Relaxed structures: BaSrTi2O6

Hydrostatic pressure was applied to BaSrTi2O6. The atoms and the lattice relaxed at each pressure.

BaSrTi2O6 (Amm2), at 2 GPa, relaxed in PBEsol (VASP):
{"group": "Amm2", "cell": {"a": 7.827, "b": 5.554, "c": 5.559}, "sites": [["Ba", "2b", 0.5, 0, 0.0003], ["O", "2a", 0, 0, 0.5118], ["O", "2b", 0.5, 0, 0.5076], ["O", "8f", 0.2427, 0.2494, 0.2594], ["Sr", "2a", 0, 0, 0.9963], ["Ti", "4c", 0.2458, 0, 0.4933]]}

BaSrTi2O6 (Amm2), at 4 GPa, relaxed in PBEsol (VASP):
{"group": "Amm2", "cell": {"a": 7.806, "b": 5.529, "c": 5.531}, "sites": [["Ba", "2b", 0.5, 0, 0.0017], ["O", "2a", 0, 0, 0.5091], ["O", "2b", 0.5, 0, 0.5064], ["O", "8f", 0.2426, 0.2498, 0.2574], ["Sr", "2a", 0, 0, 0.9992], ["Ti", "4c", 0.2458, 0, 0.4971]]}

BaSrTi2O6 (Amm2), at 6 GPa, relaxed in PBEsol (VASP):
{"group": "Amm2", "cell": {"a": 7.785, "b": 5.508, "c": 5.508}, "sites": [["Ba", "2b", 0.5, 0, 0.0035], ["O", "2a", 0, 0, 0.5052], ["O", "2b", 0.5, 0, 0.5046], ["O", "8f", 0.2426, 0.25, 0.2548], ["Sr", "2a", 0, 0, 0.003], ["Ti", "4c", 0.2459, 0, 0.5024]]}

BaSrTi2O6 (Amm2), at 8 GPa, relaxed in PBEsol (VASP):
{"group": "Amm2", "cell": {"a": 7.761, "b": 5.49, "c": 5.49}, "sites": [["Ba", "2b", 0.5, 0, 0.0038], ["O", "2a", 0, 0, 0.5045], ["O", "2b", 0.5, 0, 0.5043], ["O", "8f", 0.2426, 0.25, 0.7543], ["Sr", "2a", 0, 0, 0.0036], ["Ti", "4c", 0.246, 0, 0.5033]]}
